Trigonal Sr3MnSnO6 from first principles

The starting structure is that of Sr3NiRhO6 (R-3c), with Ni replaced by Mn, and Rh replaced by Sn.

VASP relaxed the atoms and the lattice in PBE+U, with PBE PAW potentials (O, Mn_pv, Sr_sv, Sn_d), a 520 eV cutoff, Gaussian smearing of 0.05 eV, U = 3.9 eV on Mn d and 3×3×3 k-points along the computed cell's own vectors. r2SCAN was run once at that geometry, with no U, from the same starting spins. The spins are collinear and spin–orbit coupling is left out, so no moment has an orbital part. An atom's moment is the part within a sphere round it, so the atoms' moments needn't add up to the cell's. In a test, such moments on V to Ni lay typically 0.2 to 0.4 μB from measured ordered moments. In a test, a search of spin orders like the one below ended with antiparallel spins for three in four known antiferromagnets, and with parallel ones for seven in eight ferromagnets.

Computing times, on virtual CPUs of a shared server
Method | k-points | Work | Runs | Total CPU time
PBE+U (VASP) | 3×3×3 | 1 cell of 22 atoms, relaxed | 4 | 26 min
r2SCAN (VASP) | 3×3×3 | 1 cell of 22 atoms, fixed geometry | 1 | 15 min
A total includes any relaxation, mostly from another method's geometry, and further runs for band edges, spin states, other properties or references, whose cells and meshes can differ.

The PBE+U formation energy is against the pure elements, each relaxed by the same method but with no U on Mn. It includes the fitted corrections of Wang et al. (2021) that the Materials Project uses: −0.687 eV for each O and −1.668 eV for each Mn. In a test on known compounds, such values lay typically 0.05 eV per atom from measured enthalpies, and over 0.18 in one case of ten. It doesn't show whether the crystal is stable against other compounds.

Net spin moment of the 22-atom cell: PBE+U gives 0.00 μB, r2SCAN gives 0.00 μB
Formation energy: PBE+U gives −2.694 eV/atom
Volume: PBE+U gives 14.96 Å³ per atom

In PBE+U the state given has antiparallel spins that cancel, and a gap at the computed k-points. Its spins started with sizes of 5 μB on Mn. The crystal was first relaxed from a start with parallel spins, and one other pattern of signs was then tried at that geometry. That lay 1 meV per atom of Mn below the first state, so it was relaxed in its turn and is the one given. The first had parallel spins, with a net moment of 10.00 μB for this cell. So small a difference leaves the true order open. The relaxation kept the symmetry of the atoms and their starting spins. Any distortions of under 0.02 Å were then averaged out.

The crystal is trigonal (R-3c). Its 22-atom cell in fractional coordinates:
a, b, c = 6.91, 6.91, 6.91 Å; α, β, γ = 92.27°, 92.27°, 92.27°
O 0.7893 0.4574 0.5877
O 0.5877 0.7893 0.4574
O 0.4574 0.5877 0.7893
O 0.0426 0.7107 0.9123
O 0.9123 0.0426 0.7107
O 0.7107 0.9123 0.0426
O 0.2107 0.5426 0.4123
O 0.4123 0.2107 0.5426
O 0.5426 0.4123 0.2107
O 0.9574 0.2893 0.0877
O 0.0877 0.9574 0.2893
O 0.2893 0.0877 0.9574
Mn 0.75 0.75 0.75
Mn 0.25 0.25 0.25
Sr 0.106 0.394 0.75
Sr 0.75 0.106 0.394
Sr 0.394 0.75 0.106
Sr 0.894 0.606 0.25
Sr 0.25 0.894 0.606
Sr 0.606 0.25 0.894
Sn 0.5 0.5 0.5
Sn 0 0 0

Spin moments in μB, in the same order of atoms:
PBE+U: 0.02 0.02 0.02 0.02 0.02 0.02 −0.02 −0.02 −0.02 −0.02 −0.02 −0.02 4.60 −4.60 0.00 0.00 0.00 0.00 0.00 0.00 0.00 0.00
r2SCAN: 0.03 0.03 0.03 0.03 0.03 0.03 −0.03 −0.03 −0.03 −0.03 −0.03 −0.03 4.51 −4.51 0.00 0.00 0.00 0.00 0.00 0.00 0.00 0.00